Nb2S3Se (P-3m1)

This crystal was derived from W2S3Se (P-6m2; itself made from WS2 by substitution) by replacing W by Nb, then rearranging the S and Se atoms into a pattern of space group P-3m1.

We optimised the atoms and lattice with plane-wave PBE+D3(BJ) in VASP, keeping the symmetry.

Computing times, on virtual CPUs of a shared server
Method | k-points | One run
PBE+D3(BJ) (VASP) | 10×10×1 | not given
r2SCAN (GPAW) | 10×10×1 | 7.8 min on 2 CPUs
One run is the wall time to compute the 12-atom cell from scratch, at fixed geometry with those k-points, plus any analysis of its bands, orbitals and charges, which differs between methods.

The density of states is a broadened average over interpolated bands, and can be 20% or more from the value at the Fermi level itself. The orbitals' densities at the program's own Fermi level add up to more than the PBE+D3(BJ) density of states. Two such values in three are over 10% too low, and some by half. The formation energy's elemental references include the S8 molecule. The k-mesh alone can make changes of about 3% in the density of states, so its trend here is hardly resolved.

Property | PBE+D3(BJ)
Formation energy (eV/atom) | −1.080
Volume per atom (Å³) | 19.31
Density of states within 0.4 eV of E_F (states/eV per atom) | 0.69

It has no band gap in PBE+D3(BJ), and the states at the Fermi level are mainly Nb d. The tight-binding model GFN1-xTB disagrees on the volume per atom, giving 16.66 Å³.

The crystal is trigonal (P-3m1). Its primitive cell in extended XYZ format, in Å:
12
Lattice="3.335 0 0 -1.6675 2.8882 0 0 0 24.0584" pbc="T T T"
S 0 1.925 4.623
S 0 1.925 7.724
S 0 1.925 16.431
S 1.667 0.963 10.544
S 1.667 0.963 13.644
S 1.667 0.963 1.836
Se 0 1.925 19.689
Se 1.667 0.963 22.637
Nb 0 1.925 0.322
Nb 1.667 0.963 6.174
Nb 0 1.925 12.094
Nb 1.667 0.963 17.946